Relaxed structures: BaScTe2F

In BaScTe2F, every Sc atom was replaced by Al, In, Sb or Lu. Each began in the structure of BaScTe2F, and the atoms and the lattice relaxed within its symmetry.

BaScTe2F (P4/mmm), relaxed in PBEsol (VASP):
{"group": "P4/mmm", "cell": {"a": 5.741, "c": 4.156}, "sites": [["Ba", "1a", 0, 0, 0], ["F", "1c", 0.5, 0.5, 0], ["Sc", "1d", 0.5, 0.5, 0.5], ["Te", "2e", 0, 0.5, 0.5]]}

BaScTe2F (P4/mmm), relaxed in LDA (GPAW):
{"group": "P4/mmm", "cell": {"a": 5.682, "c": 4.099}, "sites": [["Ba", "1a", 0, 0, 0], ["F", "1c", 0.5, 0.5, 0], ["Sc", "1d", 0.5, 0.5, 0.5], ["Te", "2e", 0, 0.5, 0.5]]}

BaScTe2F (P4/mmm), relaxed in WC (SIESTA):
{"group": "P4/mmm", "cell": {"a": 5.757, "c": 4.163}, "sites": [["Ba", "1a", 0, 0, 0], ["F", "1c", 0.5, 0.5, 0], ["Sc", "1d", 0.5, 0.5, 0.5], ["Te", "2e", 0, 0.5, 0.5]]}

BaAlTe2F (P4/mmm), unstable to distortion according to a learned potential, relaxed in PBEsol (VASP):
{"group": "P4/mmm", "cell": {"a": 5.64, "c": 3.994}, "sites": [["Al", "1d", 0.5, 0.5, 0.5], ["Ba", "1a", 0, 0, 0], ["F", "1c", 0.5, 0.5, 0], ["Te", "2e", 0, 0.5, 0.5]]}

BaAlTe2F (P4/mmm), unstable to distortion according to a learned potential, relaxed in LDA (GPAW):
{"group": "P4/mmm", "cell": {"a": 5.593, "c": 3.959}, "sites": [["Al", "1d", 0.5, 0.5, 0.5], ["Ba", "1a", 0, 0, 0], ["F", "1c", 0.5, 0.5, 0], ["Te", "2e", 0, 0.5, 0.5]]}

BaInTe2F (P4/mmm), unstable to distortion according to a learned potential, relaxed in PBEsol (VASP):
{"group": "P4/mmm", "cell": {"a": 5.747, "c": 4.438}, "sites": [["Ba", "1a", 0, 0, 0], ["F", "1c", 0.5, 0.5, 0], ["In", "1d", 0.5, 0.5, 0.5], ["Te", "2e", 0, 0.5, 0.5]]}

BaInTe2F (P4/mmm), unstable to distortion according to a learned potential, relaxed in LDA (GPAW):
{"group": "P4/mmm", "cell": {"a": 5.686, "c": 4.375}, "sites": [["Ba", "1a", 0, 0, 0], ["F", "1c", 0.5, 0.5, 0], ["In", "1d", 0.5, 0.5, 0.5], ["Te", "2e", 0, 0.5, 0.5]]}

BaSbTe2F (P4/mmm), unstable to distortion according to a learned potential, relaxed in PBEsol (VASP):
{"group": "P4/mmm", "cell": {"a": 5.883, "c": 4.436}, "sites": [["Ba", "1a", 0, 0, 0], ["F", "1c", 0.5, 0.5, 0], ["Sb", "1d", 0.5, 0.5, 0.5], ["Te", "2e", 0, 0.5, 0.5]]}

BaSbTe2F (P4/mmm), unstable to distortion according to a learned potential, relaxed in LDA (GPAW):
{"group": "P4/mmm", "cell": {"a": 5.825, "c": 4.388}, "sites": [["Ba", "1a", 0, 0, 0], ["F", "1c", 0.5, 0.5, 0], ["Sb", "1d", 0.5, 0.5, 0.5], ["Te", "2e", 0, 0.5, 0.5]]}

BaLuTe2F (P4/mmm), relaxed in PBEsol (VASP):
{"group": "P4/mmm", "cell": {"a": 5.868, "c": 4.302}, "sites": [["Ba", "1a", 0, 0, 0], ["F", "1c", 0.5, 0.5, 0], ["Lu", "1d", 0.5, 0.5, 0.5], ["Te", "2e", 0, 0.5, 0.5]]}

BaLuTe2F (P4/mmm), relaxed in LDA (GPAW):
{"group": "P4/mmm", "cell": {"a": 5.8, "c": 4.25}, "sites": [["Ba", "1a", 0, 0, 0], ["F", "1c", 0.5, 0.5, 0], ["Lu", "1d", 0.5, 0.5, 0.5], ["Te", "2e", 0, 0.5, 0.5]]}

BaLuTe2F (P4/mmm), relaxed in WC (SIESTA):
{"group": "P4/mmm", "cell": {"a": 5.875, "c": 4.313}, "sites": [["Ba", "1a", 0, 0, 0], ["F", "1c", 0.5, 0.5, 0], ["Lu", "1d", 0.5, 0.5, 0.5], ["Te", "2e", 0, 0.5, 0.5]]}

BaAlTe2F (P4/mmm), held on the lattice of BaScTe2F, relaxed in r2SCAN (VASP):
{"group": "P4/mmm", "cell": {"a": 5.814, "c": 4.214}, "sites": [["Al", "1d", 0.5, 0.5, 0.5], ["Ba", "1a", 0, 0, 0], ["F", "1c", 0.5, 0.5, 0], ["Te", "2e", 0, 0.5, 0.5]]}

BaAlTe2F (P4/mmm), held on the lattice of BaScTe2F, relaxed in PBEsol (VASP):
{"group": "P4/mmm", "cell": {"a": 5.741, "c": 4.156}, "sites": [["Al", "1d", 0.5, 0.5, 0.5], ["Ba", "1a", 0, 0, 0], ["F", "1c", 0.5, 0.5, 0], ["Te", "2e", 0, 0.5, 0.5]]}

BaAlTe2F (P4/mmm), held on the lattice of BaScTe2F, relaxed in LDA (GPAW):
{"group": "P4/mmm", "cell": {"a": 5.683, "c": 4.099}, "sites": [["Al", "1d", 0.5, 0.5, 0.5], ["Ba", "1a", 0, 0, 0], ["F", "1c", 0.5, 0.5, 0], ["Te", "2e", 0, 0.5, 0.5]]}
